Computed properties of NaGaGeS4 (P63)

This crystal was modelled from KInSiS4 (P63; itself made from KAlSiO4 by substitution) by replacing Si by Ge, then replacing K by Na, then replacing In by Ga.

PBE: plane-wave DFT (GPAW), gave the structure
HSE06@PBE: hybrid DFT (GPAW), at the PBE geometry
MACE-MPA-0: machine-learned potential, relaxed for itself
r2SCAN: meta-GGA DFT (VASP), at the PBE geometry

Computing times, on virtual CPUs of a shared server
Method | k-points | One run
PBE (GPAW) | 5×5×2 | 2.6 min on 2 CPUs
r2SCAN (VASP) | 5×5×2 | not given
HSE06@PBE (GPAW) | 3×3×1 | 68 s on 2 CPUs
MACE-MPA-0 | n/a | under 1 s on 1 CPU
One run is the wall time to compute the 14-atom cell from scratch, at fixed geometry with those k-points, plus any analysis of its bands, orbitals and charges, which differs between methods.

A machine-learned potential finds that this structure, once disturbed, distorts and gains at least 133 meV per atom. The HSE06@PBE k-mesh misses a band edge, which was reached by a step of 0.19 eV along the PBE bands. The formation energy's elemental references include the S8 molecule.

Hexagonal, P63 (No. 173), with a = 6.239 Å, c = 11.580 Å
Ge 2b (1/3, 2/3, 0.4283)
S 6c (0.0119, 0.3056, 0.4892), 2b (1/3, 2/3, 0.2377)
Na 2a (0, 0, 0.2750)
Ga 2b (1/3, 2/3, 0.0319)

Na has 3 S at 3.11 Å; Ga has 4 S at 2.30 to 2.38 Å; Ge has 4 S at 2.21 to 2.25 Å.

At 0 K, MACE-MPA-0 finds it unstable, with imaginary vibration at the zone centre (down to 140i cm⁻¹).

Band gap (eV): PBE gives 1.04, HSE06@PBE gives 2.01, r2SCAN gives 1.47
Formation energy (eV/atom): PBE gives −0.550, MACE-MPA-0 gives −0.532
Volume per atom (Å³): PBE gives 27.89, MACE-MPA-0 gives 27.83
Harmonic-mean electron mass (m_e): PBE gives 0.207, r2SCAN gives 0.237

In PBE the gap is indirect; the valence edge is mainly S p; the conduction edge is mainly S p, S s, Ga s and Ge s. In VASP, PBE gives a band gap of 1.13 eV.